Relaxed structures: Sr2IrGe

One point defect at a time was put into Sr2IrGe: Sr vacancy (next to 4 Ge and 3 Ir); Ir vacancy; Ir interstitial. The perfect cell has 32 atoms. Its lattice was held, and the atoms relaxed.

Sr2IrGe (Amm2), relaxed in PBEsol:
{"group": "Amm2", "cell": {"a": 4.298, "b": 4.69, "c": 10.803}, "sites": [["Ge", "2b", 0.5, 0, 0.5949], ["Ir", "2a", 0, 0, 0.6962], ["Sr", "2a", 0, 0, 0.0009], ["Sr", "2b", 0.5, 0, 0.2894]]}

A neutral Sr vacancy (next to 4 Ge and 3 Ir) in Sr2IrGe (Amm2), 32-atom cell, relaxed in PBEsol:
{"group": "Cmm2", "cell": {"a": 9.381, "b": 17.192, "c": 10.803}, "sites": [["Ge", "4e", 0, 0.1289, 0.4183], ["Ge", "4e", 0, 0.3747, 0.3925], ["Ge", "8f", 0.2443, 0.3762, 0.9033], ["Ir", "2a", 0, 0, 0.3358], ["Ir", "2b", 0, 0.5, 0.2957], ["Ir", "4c", 0.25, 0.25, 0.8064], ["Ir", "4d", 0.239, 0.5, 0.7996], ["Ir", "4e", 0, 0.2478, 0.3008], ["Sr", "2b", 0, 0.5, 0.9967], ["Sr", "4c", 0.25, 0.25, 0.4971], ["Sr", "4d", 0.2446, 0.5, 0.5014], ["Sr", "4e", 0, 0.1167, 0.7222], ["Sr", "4e", 0, 0.2522, 0.9994], ["Sr", "4e", 0, 0.3748, 0.7048], ["Sr", "8f", 0.234, 0.1182, 0.2058]]}

A neutral Ir vacancy in Sr2IrGe (Amm2), 32-atom cell, relaxed in PBEsol:
{"group": "Cmm2", "cell": {"a": 9.381, "b": 17.192, "c": 10.803}, "sites": [["Ge", "4e", 0, 0.1256, 0.4044], ["Ge", "4e", 0, 0.3771, 0.4073], ["Ge", "8f", 0.2499, 0.1245, 0.9055], ["Ir", "2b", 0, 0.5, 0.3025], ["Ir", "4c", 0.25, 0.25, 0.8051], ["Ir", "4d", 0.2491, 0, 0.8017], ["Ir", "4e", 0, 0.252, 0.3068], ["Sr", "2a", 0, 0, 0.9861], ["Sr", "2b", 0, 0.5, 0.004], ["Sr", "4c", 0.25, 0.25, 0.5035], ["Sr", "4d", 0.2414, 0, 0.4992], ["Sr", "4e", 0, 0.1267, 0.7074], ["Sr", "4e", 0, 0.2493, 0.9947], ["Sr", "4e", 0, 0.3775, 0.7116], ["Sr", "8f", 0.2442, 0.3675, 0.2117]]}

A neutral Ir interstitial in Sr2IrGe (Amm2), 32-atom cell, relaxed in PBEsol:
33
Lattice="0 -9.3809 0 8.5961 -4.6904 0 0 0 10.8034" pbc="T T T"
Sr 8.564 -14.03 0.024
Sr 4.303 -4.649 0.024
Sr 2.113 -7.027 2.219
Sr 2.158 -2.337 2.219
Sr 6.433 -11.734 2.29
Sr 6.433 -7.244 2.371
Ir 4.425 -9.505 3.337
Ir 8.442 -9.505 3.337
Ir 4.256 -4.797 3.251
Ir 0.014 -0.107 3.251
Ge 2.205 -9.395 4.299
Ge 6.433 -4.825 4.285
Ge 2.066 -4.704 4.299
Ge 6.433 -9.675 4.759
Sr 0.113 -7.177 5.296
Sr 4.219 -7.05 5.346
Sr 4.158 -2.487 5.296
Sr 0.052 -2.36 5.346
Ir 6.433 -11.362 6.988
Sr 6.433 -4.808 7.614
Sr 2.168 -9.354 7.685
Sr 2.102 -4.663 7.685
Sr 6.433 -8.793 7.769
Ir 4.324 -11.635 8.553
Ir 8.543 -11.635 8.553
Ir 4.257 -6.918 8.821
Ir 0.014 -2.228 8.821
Ge 6.433 -11.664 9.742
Ge 2.024 -7.012 9.756
Ge 2.247 -2.322 9.756
Ge 6.433 -6.837 9.986
Sr 4.307 -9.333 10.786
Sr 8.56 -9.333 10.786
